Relaxed structures: W3MoSe8

One point defect at a time was put into W3MoSe8: Se vacancy (site 3 of 4); Mo-on-W antisite (site 1 of 3); W vacancy (site 3 of 3). The perfect cell has 24 atoms. Its lattice was held, and the atoms relaxed.

A neutral Se vacancy (site 3 of 4) in W3MoSe8 (Pmm2), 24-atom cell, relaxed in PBE+D3(BJ) (VASP):
23
Lattice="-6.5608 0 0 3.2804 0 5.6823 0 12.7727 0" pbc="T T T"
Se -3.312 1.64 0.928
Se 0.031 1.64 0.928
W -3.281 6.399 0.942
W 0 6.399 0.942
Se -3.278 11.086 0.948
Se -0.002 11.086 0.948
Se -4.921 4.717 1.893
Se -1.64 4.717 1.897
Se -4.921 8.077 1.903
Se -1.64 8.077 1.897
W -1.64 12.755 1.894
W -4.921 12.764 1.991
Se -1.64 1.64 3.824
Se 1.64 1.747 3.788
Mo -1.64 6.399 3.794
Mo 1.64 6.391 3.794
Se -1.64 11.086 3.785
Se -3.277 4.715 4.735
Se -0.003 4.715 4.735
Se -3.286 8.078 4.731
Se 0.005 8.078 4.731
W -3.365 12.763 4.686
W 0.084 12.763 4.686

A neutral Mo-on-W antisite (site 1 of 3) in W3MoSe8 (Pmm2), 24-atom cell, relaxed in PBE+D3(BJ) (VASP):
{"group": "Amm2", "cell": {"a": 12.773, "b": 6.561, "c": 11.365}, "sites": [["Mo", "2a", 0, 0, 0.4166], ["Mo", "2b", 0.5, 0, 0.0839], ["Mo", "2b", 0.5, 0, 0.5838], ["Se", "4c", 0.1317, 0, 0.0833], ["Se", "4c", 0.1318, 0, 0.5831], ["Se", "4c", 0.3685, 0, 0.9169], ["Se", "4c", 0.3685, 0, 0.4169], ["Se", "8f", 0.1318, 0.2497, 0.3334], ["Se", "8f", 0.3684, 0.25, 0.6665], ["W", "2a", 0, 0, 0.9161], ["W", "4d", 0, 0.2492, 0.6669], ["W", "4e", 0.5, 0.25, 0.3329]]}

A neutral W vacancy (site 3 of 3) in W3MoSe8 (Pmm2), 24-atom cell, spin-polarized, relaxed in PBE+D3(BJ) (VASP):
{"group": "Amm2", "cell": {"a": 12.773, "b": 6.561, "c": 11.365}, "sites": [["Mo", "4e", 0.5, 0.2498, 0.8337], ["Se", "4c", 0.1283, 0, 0.0833], ["Se", "4c", 0.1306, 0, 0.5804], ["Se", "4c", 0.3682, 0, 0.9165], ["Se", "4c", 0.3686, 0, 0.4165], ["Se", "8f", 0.1306, 0.2457, 0.3348], ["Se", "8f", 0.3683, 0.25, 0.1669], ["W", "2a", 0, 0, 0.912], ["W", "2b", 0.5, 0, 0.0828], ["W", "2b", 0.5, 0, 0.5829], ["W", "4d", 0, 0.2429, 0.669]]}
